Relaxed structures: ZnSiO3

In ZnSiO3, one Zn atom in 8 was replaced by Mg or Au. All runs used one cell of 40 atoms, in which the atoms and the lattice relaxed.

Mg substituting for Zn in ZnSiO3 (Ibam), 1 in 8, relaxed in PBEsol:
40
Lattice="-4.6881 -2.7414 5.4518 -4.6891 2.7414 -5.4526 4.6881 -8.2242 -5.4518" pbc="T T T"
O -0.977 -5.478 -7.249
Si -2.325 -5.461 -6.339
O -2.314 -4.083 -5.467
O 2.319 -6.884 -5.427
O -2.32 -6.824 -5.439
O -2.316 -1.341 -5.426
Si -2.337 -8.205 -4.571
Si 2.328 -5.496 -4.569
Si -2.328 -2.726 -4.564
O -3.715 -8.224 -3.707
O -5.685 -5.48 -3.686
O -3.69 -2.74 -3.676
O -5.661 -0.005 -3.702
O -1.02 -8.235 -3.626
O 0.989 -5.485 -3.646
O -0.987 -2.736 -3.644
Zn -4.688 -6.852 -2.752
Mg 0 -9.595 -2.706
Zn 0 -6.862 -2.712
Zn -4.689 -4.112 -2.746
Zn -0.001 -4.112 -2.706
Zn -4.69 -1.372 -2.741
Zn 0 -1.362 -2.702
Zn -4.689 1.371 -2.747
O 1.017 -8.231 -1.79
O -3.688 -5.483 -1.819
O -0.985 -5.489 -1.766
O -5.691 -2.745 -1.814
O 0.983 -2.738 -1.759
O -3.715 -0.001 -1.788
O -1.019 0.011 -1.786
Si -2.355 -5.498 -0.888
Si -7.024 -2.728 -0.883
Si -2.365 -0.02 -0.881
O -2.376 -6.883 -0.027
O -2.373 -4.141 0.015
O -2.379 -1.4 -0.014
O -6.998 -1.341 -0.024
Si -2.35 -2.763 0.887
O -3.667 -2.734 1.833
